Relaxed structures: Si2GeSn

One point defect at a time was put into Si2GeSn: Ge vacancy; Si interstitial. The perfect cell has 28 atoms. Its lattice was held, and the atoms relaxed.

A neutral Ge vacancy in Si2GeSn (R3m), 28-atom cell, relaxed in PBE (GPAW):
{"group": "R3", "cell": {"a": 10.88, "c": 20.335}, "sites": [["Ge", "9b", 0.0638, 0.2513, 0.0653], ["Ge", "9b", 0.1432, 0.7274, 0.4002], ["Si", "3a", 0, 0, 0.5113], ["Si", "3a", 0, 0, 0.8856], ["Si", "9b", 0.0463, 0.2334, 0.5529], ["Si", "9b", 0.0482, 0.239, 0.185], ["Si", "9b", 0.1416, 0.7157, 0.5203], ["Si", "9b", 0.145, 0.7135, 0.8875], ["Sn", "3a", 0, 0, 0.0154], ["Sn", "9b", 0.0594, 0.2448, 0.683], ["Sn", "9b", 0.1805, 0.701, 0.0185]]}

A neutral Si interstitial in Si2GeSn (R3m), 28-atom cell, relaxed in PBE (GPAW):
29
Lattice="6.1685 -1.1871 -6.7782 4.1123 4.7485 6.7782 2.0562 -5.9356 6.7782" pbc="T T T"
Sn 6.203 -1.171 -4.211
Si 6.353 -1.009 -1.608
Si 8.258 -2.35 -0.885
Si 4.179 -1.575 -0.857
Si 6.249 1.269 -0.875
Ge 6.177 -5.98 1.534
Ge 4.146 -2.352 1.529
Ge 8.279 -2.386 1.528
Ge 2.065 1.21 1.507
Ge 6.202 1.155 1.565
Ge 10.309 1.177 1.574
Sn 6.217 -3.592 2.522
Sn 4.101 0.038 2.599
Sn 8.259 -0.04 2.619
Si 6.12 -3.738 5.156
Si 10.412 -3.638 5.235
Si 2.016 -3.494 5.215
Si 8.273 -0.54 5.186
Si 4.202 -0.079 5.222
Si 6.085 3.745 5.218
Si 6.152 -1.462 5.848
Si 4.006 -4.674 5.873
Si 10.409 -1.333 5.909
Si 4.243 2.278 5.931
Si 7.167 1.207 6.259
Ge 6.192 -1.231 8.28
Sn 4.149 -2.385 9.395
Sn 8.234 -2.392 9.379
Sn 6.181 1.15 9.36
